WPtRhCo (Pma2)

This crystal was modelled from WRh2Co (Ama2) by making a 2 + 2 superlattice of Rh and Pt (001) planes ({11-20} on the underlying hexagonal axes).

How was it computed?
Structure relaxed by r2SCAN in our DFT code. Also run on that structure: the hybrid HSE06 (our DFT code).

Computing times, on virtual CPUs of a shared AMD EPYC server
Method | k-points | One run
r2SCAN (our DFT code) | 8×6×4 | 2.6 min on 4 CPUs
r2SCAN (VASP) | 8×6×4 | not given
r2SCAN+rVV10 (our DFT code) | 8×6×4 | 3.4 min on 2 CPUs
HSE06 (our DFT code) | 8×6×4 | 3.6 min on 16 CPUs
HISS (our DFT code) | 8×6×4 | 5 min on 16 CPUs
PBEsol+DMFT (w2dynamics) | 8×6×4 | not given
One run is the wall time to compute the 16-atom cell from scratch, at fixed geometry with those k-points, plus any analysis of its bands, orbitals and charges, which differs between methods. DMFT's k-points and times are for primitive cells, which can have fewer atoms, and one run covers its bands and all the iterations of its loop.

r2SCAN tends to overstate a metal's moments. HSE06 tends to make a metal's bands too wide and its moments too large, so a GGA is often nearer to measurement. The density of states is a broadened average over interpolated bands, and can be 20% or more from the value at the Fermi level itself. Bulk WPtRhCo (2 + 2 superlattice) was computed with parallel spins. At its relaxed geometry under PBEsol, the lower of two antiparallel starts ends within 15 meV per magnetic atom, so the true order is left open. That test may not hold for r2SCAN, which finds much larger moments.

Where are the atoms?
{"space_group": "Pma2 (No. 28)", "abc_angstrom": [4.38, 9.353, 5.391], "angles": [90, 90, 90], "sites": [["Co", "2c", 0.25, 0.5783, 0.7337], ["Co", "2c", 0.25, 0.0788, 0.2402], ["Pt", "2c", 0.25, 0.3357, 0.9838], ["Rh", "2c", 0.75, 0.168, 0.4796], ["Pt", "2c", 0.25, 0.0856, 0.746], ["Rh", "2c", 0.25, 0.584, 0.2461], ["W", "2c", 0.25, 0.3384, 0.4908], ["W", "2c", 0.75, 0.1637, 0.005]]}

What is known of its stability?
At 0 K, the machine-learned potential SevenNet-0 finds no imaginary vibration in a supercell of 64 atoms.

What does the calculation predict?
Formation energy (eV/atom): r2SCAN gives −0.150
Spin moment per atom (μB): r2SCAN gives 0.35, HSE06 gives 0.42
Volume per atom (Å³): r2SCAN gives 13.80
Density of states within 0.4 eV of E_F (states/eV per atom): r2SCAN gives 0.64, HSE06 gives 0.46

It has no band gap in r2SCAN, and the states at the Fermi level are mainly W d, Co d and Rh d. It has none in HSE06 or HISS either. PBEsol in our DFT code disagrees on the spin moment per atom, giving 0.16 μB. OptPBE-vdW in the program VASP disagrees on the density of states within 0.4 eV of E_F, giving 0.83 states/eV per atom. Dynamical mean-field theory (PBEsol+DMFT in w2dynamics; U = 7.3 eV and J = 0.88 eV on Co d; U = 4.5 eV and J = 0.67 eV on Rh d) describes the paramagnet at 600 K. Such results depend on U and J. The paramagnet is a Fermi liquid. It has a mass enhancement of 1.4 and no large unscreened d moment.